Crystal record: SbAl3N2P2 (P3m1)

SbAl3N2P2 was derived from InAl3N2P2 (P3m1; itself made from InGa3N4 by substitution) by replacing In by Sb.

r2SCAN: meta-GGA DFT (VASP), gave the structure
RPA@r2SCAN: random-phase approximation (VASP), at the r2SCAN geometry
PET-OMat-S: machine-learned potential, relaxed for itself

Computing times, on virtual CPUs of a shared Intel Xeon server
Method | k-points | One run
r2SCAN (VASP) | 11×11×3 | not given
r2SCAN (GPAW) | 11×11×3 | 3.6 min on 8 CPUs
rSCAN (GPAW) | 11×11×3 | 4.9 min on 6 CPUs
OFR2 (VASP) | 11×11×3 | not given
HSE06 (VASP) | 12×12×4 | not given
RPA@r2SCAN (VASP) | n/a | not given
PET-OMat-S | n/a | under 1 s on 1 CPU
One run is the wall time to compute the 8-atom cell from scratch, at fixed geometry with those k-points, plus any analysis of its bands, orbitals and charges, which differs between methods. HSE06 (VASP) takes its exact exchange from every second k-point along each axis. The RPA's time for a cell covers about twenty starts of its program, on the primitive cell and several k-meshes, which count as one run.

The cell's proportions changed by 25% as it relaxed. A machine-learned potential finds that this structure, once disturbed, distorts and gains at least 124 meV per atom. The formation energy's elemental references include orthorhombic P. The RPA's numerical error is about 5 meV per atom in a crystal with a clear gap and 15 in one without, or at times three times that, so it doesn't resolve smaller differences. The density of states is a broadened average over interpolated bands, and can be 20% or more from the value at the Fermi level itself.

data_SbAl3N2P2
_symmetry_space_group_name_H-M 'P3m1'
_symmetry_Int_Tables_number 156
_cell_length_a 3.233
_cell_length_b 3.233
_cell_length_c 13.783
_cell_angle_alpha 90
_cell_angle_beta 90
_cell_angle_gamma 120
loop_
_atom_site_label
_atom_site_fract_x
_atom_site_fract_y
_atom_site_fract_z
N1 0.3333 0.6667 0.3373
N2 0.3333 0.6667 0.771
Al1 0 0 0.2915
Al2 0 0 0.7411
Al3 0.3333 0.6667 0.4722
P1 0 0 0.1208
P2 0 0 0.5633
Sb1 0.3333 0.6667 0.9447

At 0 K, PET-OMat-S finds almost no stiffness against one strain.

Formation energy (eV/atom): r2SCAN gives −0.499, RPA@r2SCAN gives −0.493, PET-OMat-S gives −0.414
Volume per atom (Å³): r2SCAN gives 15.59, PET-OMat-S gives 15.98
Density of states at E_F (states/eV per atom): r2SCAN gives 0.18

It has no band gap in r2SCAN, and the states at the Fermi level are mainly P p and Sb p. It has none in HSE06 either.